Crystal record: NdNiGa (Pnma)

The starting structure is Materials Project mp-1103550.

Method
VASP relaxed the atoms and the lattice in PBE, with PBE PAW potentials (Ni_pv, Ga_d, Nd_3), a 520 eV cutoff, Gaussian smearing of 0.1 eV and 4×6×4 k-points along the computed cell's own vectors. The spins are collinear and spin–orbit coupling is left out, so no moment has an orbital part. An atom's moment is the part within a sphere round it, so the atoms' moments needn't add up to the cell's.

Computing times, on virtual CPUs of a shared Intel Xeon server
Method | k-points | Work | Runs | Total CPU time
PBE (VASP) | 4×6×4 | 1 cell of 12 atoms, relaxed | 12 | 9 h
A total includes any relaxation, mostly from another method's geometry, and further runs for band edges, spin states, other properties or references, whose cells and meshes can differ.

The 4f electrons of Nd are frozen in the core, as in Nd³⁺, so no computed moment includes theirs. By Hund's rules the free ion has 3.27 μB, from spin and orbit together, and a crystal's field can lower that. The PBE formation energy is against the pure elements, each relaxed by the same method, and has no fitted corrections. In a test on known compounds, such values lay typically 0.05 eV per atom from measured enthalpies, and over 0.18 in one case of ten. It doesn't show whether the crystal is stable against other compounds.

Structure
The crystal is orthorhombic (Pnma). Its 12-atom cell in JSON:
{"lattice_angstrom": [[7.2609, 0.0, 0.0], [0.0, 4.5202, 0.0], [0.0, 0.0, 7.0477]], "species": ["Ni", "Ni", "Ni", "Ni", "Ga", "Ga", "Ga", "Ga", "Nd", "Nd", "Nd", "Nd"], "fractional": [[0.8264, 0.25, 0.5799], [0.3264, 0.25, 0.9201], [0.1736, 0.75, 0.4201], [0.6736, 0.75, 0.0799], [0.1811, 0.25, 0.5967], [0.6811, 0.25, 0.9033], [0.8189, 0.75, 0.4033], [0.3189, 0.75, 0.0967], [0.0305, 0.25, 0.1895], [0.5305, 0.25, 0.3105], [0.9695, 0.75, 0.8105], [0.4695, 0.75, 0.6895]]}

Spin moments in μB, without the 4f electrons of Nd, in the same order of atoms:
PBE: 0.00 0.00 0.00 0.00 0.00 0.00 0.00 0.00 0.00 0.00 0.00 0.00

Results
Property | Method and value
Net spin moment of the 12-atom cell, without the 4f electrons of Nd | PBE gives 0.00 μB
Formation energy | PBE gives −0.562 eV/atom
Volume | PBE gives 19.28 Å³ per atom

In PBE the state given has no atom with a moment of 0.1 μB or more, and no gap or one of under 0.1 eV. Its spins started with sizes of 1.5 μB on Ni. The crystal was first relaxed from a start with parallel spins, and two other patterns of signs were then tried at that geometry. Both ended with much the same moments as the first. An order that wasn't tried may lie lower. The relaxation kept the symmetry of the atoms and their starting spins. Any distortions of under 0.02 Å were then averaged out.